Relaxed structures: Ir2Co3NiAl2

In Ir2Co3NiAl2, a fraction x of the Ni atoms was replaced by Pt. Every composition used one cell of 16 atoms with 2 of these sites, and the atoms and the lattice relaxed.

Ir2Co3NiAl2 (Pmmm), spin-polarized, relaxed in PBEsol:
{"group": "Pmmm", "cell": {"a": 3.655, "b": 3.668, "c": 7.197}, "sites": [["Al", "1b", 0.5, 0, 0], ["Al", "1g", 0, 0.5, 0.5], ["Co", "1e", 0, 0.5, 0], ["Co", "2t", 0.5, 0.5, 0.2487], ["Ir", "2q", 0, 0, 0.2497], ["Ni", "1d", 0.5, 0, 0.5]]}

Ir2Co3NiAl2 (Pmmm), spin-polarized, relaxed in r2SCAN (doubtful):
{"group": "Pmmm", "cell": {"a": 3.595, "b": 3.741, "c": 7.41}, "sites": [["Al", "1b", 0.5, 0, 0], ["Al", "1g", 0, 0.5, 0.5], ["Co", "1e", 0, 0.5, 0], ["Co", "2t", 0.5, 0.5, 0.2515], ["Ir", "2q", 0, 0, 0.2498], ["Ni", "1d", 0.5, 0, 0.5]]}

Ir4Co6NiPtAl4 (Fmmm), spin-polarized, relaxed in r2SCAN (doubtful):
{"group": "Fmmm", "cell": {"a": 7.281, "b": 7.477, "c": 15.081}, "sites": [["Al", "8e", 0.25, 0.25, 0], ["Al", "8i", 0, 0, 0.254], ["Co", "8f", 0.25, 0.25, 0.25], ["Co", "16m", 0, 0.2494, 0.1268], ["Ir", "16n", 0.2406, 0, 0.1284], ["Ni", "4a", 0, 0, 0], ["Pt", "4b", 0, 0, 0.5]]}

Ir2Co3PtAl2 (Pmmm), spin-polarized, relaxed in PBEsol:
{"group": "Pmmm", "cell": {"a": 3.64, "b": 3.761, "c": 7.404}, "sites": [["Al", "1d", 0.5, 0, 0.5], ["Al", "1e", 0, 0.5, 0], ["Co", "1b", 0.5, 0, 0], ["Co", "2t", 0.5, 0.5, 0.2389], ["Ir", "2q", 0, 0, 0.2383], ["Pt", "1g", 0, 0.5, 0.5]]}
